Relaxed structures: Co3NiGeSi3

Biaxial strain was applied to Co3NiGeSi3 in the (0001) plane. Positive strain is tensile. Indices refer to the conventional cell of the ordered crystal (R3). The atoms and the rest of the lattice relaxed, so that the only stress is the imposed one.

Co3NiGeSi3 (R3), relaxed in PBEsol (VASP):
{"group": "R3", "cell": {"a": 6.273, "c": 7.758}, "sites": [["Co", "9b", 0.0217, 0.758, 0.6155], ["Ge", "3a", 0, 0, 0.8421], ["Ni", "3a", 0, 0, 0.1497], ["Si", "9b", 0.1057, 0.3982, 0.0539]]}

Co3NiGeSi3 (R3), -2% biaxial strain in the (0001) plane, relaxed in PBEsol (VASP):
{"group": "R3", "cell": {"a": 6.147, "c": 7.891}, "sites": [["Co", "9b", 0.0231, 0.7605, 0.6148], ["Ge", "3a", 0, 0, 0.8431], ["Ni", "3a", 0, 0, 0.1505], ["Si", "9b", 0.1062, 0.3985, 0.054]]}

Co3NiGeSi3 (R3), -1% biaxial strain in the (0001) plane, relaxed in PBEsol (VASP):
{"group": "R3", "cell": {"a": 6.21, "c": 7.821}, "sites": [["Co", "9b", 0.0225, 0.7593, 0.6152], ["Ge", "3a", 0, 0, 0.8427], ["Ni", "3a", 0, 0, 0.1501], ["Si", "9b", 0.1059, 0.3983, 0.0539]]}

Co3NiGeSi3 (R3), +1% biaxial strain in the (0001) plane, relaxed in PBEsol (VASP):
{"group": "R3", "cell": {"a": 6.336, "c": 7.698}, "sites": [["Co", "9b", 0.0899, 0.6875, 0.0509], ["Ge", "3a", 0, 0, 0.1586], ["Ni", "3a", 0, 0, 0.8505], ["Si", "9b", 0.0408, 0.2687, 0.6128]]}

Co3NiGeSi3 (R3), +2% biaxial strain in the (0001) plane, relaxed in PBEsol (VASP):
{"group": "R3", "cell": {"a": 6.398, "c": 7.642}, "sites": [["Co", "9b", 0.0884, 0.6865, 0.0506], ["Ge", "3a", 0, 0, 0.1595], ["Ni", "3a", 0, 0, 0.8507], ["Si", "9b", 0.0408, 0.2689, 0.6127]]}

Co3NiGeSi3 (R3), +2% biaxial strain in the (0001) plane, other dimensions held, relaxed in PBEsol (VASP):
{"group": "R3", "cell": {"a": 6.398, "c": 7.758}, "sites": [["Co", "9b", 0.0884, 0.6849, 0.0504], ["Ge", "3a", 0, 0, 0.1592], ["Ni", "3a", 0, 0, 0.8517], ["Si", "9b", 0.0415, 0.2687, 0.6126]]}
